Relaxed structures: NbAu2

In NbAu2, one Nb atom in 9 was replaced by Ge or Y. All runs used one cell of 27 atoms, in which the atoms and the lattice relaxed.

Ge substituting for Nb in NbAu2 (P6/mmm), 1 in 9, relaxed in r2SCAN:
{"group": "P6/mmm", "cell": {"a": 8.099, "c": 8.229}, "sites": [["Au", "6k", 0, 0.3331, 0.5], ["Au", "12n", 0, 0.3348, 0.168], ["Ge", "1a", 0, 0, 0], ["Nb", "2c", "1/3", "2/3", 0], ["Nb", "2e", 0, 0, 0.3295], ["Nb", "4h", "1/3", "2/3", 0.3332]]}

Ge substituting for Nb in NbAu2 (P6/mmm), 1 in 9, relaxed in PBEsol:
{"group": "P6/mmm", "cell": {"a": 8.029, "c": 8.181}, "sites": [["Au", "6k", 0, 0.3331, 0.5], ["Au", "12n", 0, 0.3347, 0.1679], ["Ge", "1a", 0, 0, 0], ["Nb", "2c", "1/3", "2/3", 0], ["Nb", "2e", 0, 0, 0.3302], ["Nb", "4h", "1/3", "2/3", 0.3329]]}

Ge substituting for Nb in NbAu2 (P6/mmm), 1 in 9, relaxed in HSE06:
{"group": "P6/mmm", "cell": {"a": 8.094, "c": 8.186}, "sites": [["Au", "6k", 0, 0.3332, 0.5], ["Au", "12n", 0, 0.3347, 0.1679], ["Ge", "1a", 0, 0, 0], ["Nb", "2c", "1/3", "2/3", 0], ["Nb", "2e", 0, 0, 0.3318], ["Nb", "4h", "1/3", "2/3", 0.3334]]}

Ge substituting for Nb in NbAu2 (P6/mmm), 1 in 9, relaxed in HSEsol:
{"group": "P6/mmm", "cell": {"a": 8.02, "c": 8.122}, "sites": [["Au", "6k", 0, 0.3331, 0.5], ["Au", "12n", 0, 0.3348, 0.1679], ["Ge", "1a", 0, 0, 0], ["Nb", "2c", "1/3", "2/3", 0], ["Nb", "2e", 0, 0, 0.3285], ["Nb", "4h", "1/3", "2/3", 0.3333]]}

Y substituting for Nb in NbAu2 (P6/mmm), 1 in 9, relaxed in r2SCAN:
{"group": "P6/mmm", "cell": {"a": 8.112, "c": 8.306}, "sites": [["Au", "6k", 0, 0.3346, 0.5], ["Au", "12n", 0, 0.3348, 0.1687], ["Nb", "2c", "1/3", "2/3", 0], ["Nb", "2e", 0, 0, 0.3549], ["Nb", "4h", "1/3", "2/3", 0.3286], ["Y", "1a", 0, 0, 0]]}

Y substituting for Nb in NbAu2 (P6/mmm), 1 in 9, relaxed in PBEsol:
{"group": "P6/mmm", "cell": {"a": 8.039, "c": 8.255}, "sites": [["Au", "6k", 0, 0.3343, 0.5], ["Au", "12n", 0, 0.3348, 0.1686], ["Nb", "2c", "1/3", "2/3", 0], ["Nb", "2e", 0, 0, 0.352], ["Nb", "4h", "1/3", "2/3", 0.3297], ["Y", "1a", 0, 0, 0]]}

Y substituting for Nb in NbAu2 (P6/mmm), 1 in 9, relaxed in HSE06:
{"group": "P6/mmm", "cell": {"a": 8.112, "c": 8.261}, "sites": [["Au", "6k", 0, 0.3347, 0.5], ["Au", "12n", 0, 0.3349, 0.1687], ["Nb", "2c", "1/3", "2/3", 0], ["Nb", "2e", 0, 0, 0.357], ["Nb", "4h", "1/3", "2/3", 0.3274], ["Y", "1a", 0, 0, 0]]}

Y substituting for Nb in NbAu2 (P6/mmm), 1 in 9, relaxed in HSEsol:
{"group": "P6/mmm", "cell": {"a": 8.038, "c": 8.192}, "sites": [["Au", "6k", 0, 0.3345, 0.5], ["Au", "12n", 0, 0.3349, 0.1686], ["Nb", "2c", "1/3", "2/3", 0], ["Nb", "2e", 0, 0, 0.3553], ["Nb", "4h", "1/3", "2/3", 0.3282], ["Y", "1a", 0, 0, 0]]}
